Relaxed structures: CaMgSi

In CaMgSi, one Ca atom in 8 was replaced by Y or Ta. All runs used one cell of 24 atoms, in which the atoms and the lattice relaxed.

Y substituting for Ca in CaMgSi (Pnma), 1 in 8, relaxed in PBEsol (VASP):
24
Lattice="-7.3022 4.3846 0.0046 7.3022 4.3846 -0.0046 0.0052 -4.3846 -8.2954" pbc="T T T"
Mg -4.699 -1.112 -7.764
Mg 2.604 -1.08 -7.769
Si -1.91 -1.132 -7.334
Si -1.91 3.324 -7.334
Y 0.168 -3.288 -6.776
Ca 0.154 1.096 -6.789
Ca -3.497 1.096 -5.668
Ca 3.802 1.096 -5.659
Si 1.671 -1.128 -5.134
Si 1.671 3.321 -5.134
Mg -1.076 -1.104 -4.668
Mg -1.076 3.297 -4.668
Mg 1.053 1.096 -3.633
Mg 1.056 5.481 -3.61
Si -1.688 1.096 -3.217
Si -1.71 5.481 -3.185
Ca -3.799 3.281 -2.64
Ca 3.503 3.295 -2.645
Ca -0.146 3.296 -1.508
Ca -0.146 7.665 -1.508
Si 1.975 5.481 -0.966
Si 1.905 1.096 -0.874
Mg 4.733 5.481 -0.551
Mg -2.578 5.481 -0.511

Ta substituting for Ca in CaMgSi (Pnma), 1 in 8, spin-polarized, relaxed in PBEsol (VASP):
24
Lattice="-7.1283 4.3013 0.0206 7.1283 4.3013 -0.0206 0.022 -4.3013 -8.3565" pbc="T T T"
Mg -4.576 -1.117 -7.793
Mg 2.553 -1.034 -7.814
Si -1.698 -1.22 -7.317
Si -1.698 3.371 -7.317
Ta 0.157 -3.226 -6.925
Ca 0.198 1.075 -6.836
Ca -3.383 1.075 -5.728
Ca 3.751 1.075 -5.7
Si 1.609 -1.184 -5.275
Si 1.609 3.335 -5.275
Mg -1.036 -1.161 -4.694
Mg -1.036 3.312 -4.694
Mg 0.999 1.075 -3.728
Mg 0.969 5.377 -3.725
Si -1.657 1.075 -3.26
Si -1.731 5.377 -3.115
Ca -3.761 3.199 -2.665
Ca 3.367 3.253 -2.686
Ca -0.141 3.213 -1.503
Ca -0.141 7.541 -1.503
Si 1.931 5.377 -0.994
Si 1.774 1.075 -0.687
Mg 4.676 5.377 -0.578
Mg -2.472 5.377 -0.471
